CrFePtPd (Pmm2)

This crystal was derived from CrFePtNi (Pmm2; itself made from PtMn by substitution) by replacing Ni by Pd.

How was it computed?
The geometry is from PBEsol (VASP, 500 eV cutoff) under symmetry constraints. Single-point runs followed with all-electron LDA (FLEUR). Values from the machine-learned potential SevenNet-0 and rSCAN (VASP) follow a separate relaxation.

Computing times, on virtual CPUs of a shared Intel Xeon server
Method | k-points | One run
PBEsol (VASP) | 8×8×7 | not given
LDA (FLEUR) | 8×8×7 | 25 min on 8 CPUs
rSCAN (VASP) | 8×8×7 | not given
SevenNet-0 | n/a | under 1 s on 1 CPU
One run is the wall time to compute the 8-atom cell from scratch, at fixed geometry with those k-points, plus any analysis of its bands, orbitals and charges, which differs between methods.

The density of states is a broadened average over interpolated bands, and can be 20% or more from the value at the Fermi level itself. Bulk CrFePtPd was computed with one antiparallel order, which can lower its symmetry. At its relaxed geometry under PBEsol, the parallel order ends about 170 meV per magnetic atom higher, and no other order was tried.

Where are the atoms?
data_CrFePtPd
_symmetry_space_group_name_H-M 'Pmm2'
_symmetry_Int_Tables_number 25
_cell_length_a 2.698
_cell_length_b 3.72
_cell_length_c 5.343
_cell_angle_alpha 90
_cell_angle_beta 90
_cell_angle_gamma 90
loop_
_atom_site_label
_atom_site_fract_x
_atom_site_fract_y
_atom_site_fract_z
Cr1 0 0 0.9972
Fe1 0 0 0.5015
Pd1 0.5 0.5 0.2508
Pt1 0.5 0.5 0.7504

What does the calculation predict?
Method | Formation energy (eV/atom) | Volume per atom (Å³) | Density of states within 0.4 eV of E_F (states/eV per atom)
PBEsol | −0.109 | 13.41 | 0.95
SevenNet-0 | −0.168 | 13.70 | n/a
rSCAN | −0.241 | 14.20 | 0.79
LDA | n/a | n/a | 1.05

It has no band gap in PBEsol, and the states at the Fermi level are mainly Cr d and Fe d.

What is known of its stability?
At 0 K, SevenNet-0 finds it unstable, with imaginary vibration at the zone centre (down to 156i cm⁻¹).